Crystal record: Mg3CuAl3Si2 (P-62m)

This crystal was derived from Mg3RhAl3Si2 (P-62m) by replacing Rh by Cu.

Method
We optimised the atoms and lattice with plane-wave r2SCAN in our DFT code, keeping the symmetry. For comparison we relaxed it with PBEsol (our DFT code) and the machine-learned potential PET-OMat-S.

Computing times, on virtual CPUs of a shared AMD EPYC server
Method | k-points | One run
r2SCAN (our DFT code) | 5×5×8 | 38 s on 1 CPU
PBEsol (our DFT code) | 5×5×8 | 28 s on 1 CPU
TM (VASP) | 5×5×8 | not given
rSCAN (GPAW) | 5×5×8 | not given
HSE06 (our DFT code) | 5×5×8 | 64 s on 4 CPUs
PET-OMat-S | n/a | under 1 s on 1 CPU
One run is the wall time to compute the 9-atom cell from scratch, at fixed geometry with those k-points, plus any analysis of its bands, orbitals and charges, which differs between methods.

The resistivity is only the part that phonons cause in a perfect, ordered crystal, by the Boltzmann equation with harmonic phonons and no thermal expansion. In tests, half of 74 compounds measured 1.1 to 2 times r2SCAN's value, or 1.2 to 2.1 times PBEsol's, in part from their defects. A quarter measured more, carbides often several times as much, and a few about a third less than was computed. The mean over directions is the inverse of the mean conductivity, and is near a polycrystal's value.

Structure
The crystal is hexagonal (P-62m). Its primitive cell in extended XYZ format, in Å:
9
Lattice="6.6178 0 0 -3.3089 5.7312 0 0 0 3.9899" pbc="T T T"
Mg -1.973 3.417 0
Mg 3.945 0 0
Mg 1.336 2.314 0
Al -0.805 1.394 1.995
Al 1.609 0 1.995
Al 2.504 4.337 1.995
Si 3.309 1.91 1.995
Si 0 3.821 1.995
Cu 0 0 0

Properties
Formation energy (eV/atom): r2SCAN gives −0.137, PBEsol gives −0.148, PET-OMat-S gives −0.132
Volume per atom (Å³): r2SCAN gives 16.81, PBEsol gives 16.78, PET-OMat-S gives 17.08
Resistivity from phonons at 300 K (mean over directions), in μΩ cm: r2SCAN gives 19.8, PBEsol gives 16.2
Bulk modulus (GPa): PBEsol gives 80, PET-OMat-S gives 74

It has no band gap in r2SCAN. It has none in HSE06 either.

Stability
At 0 K, r2SCAN finds no imaginary vibration in a supercell of 108 atoms.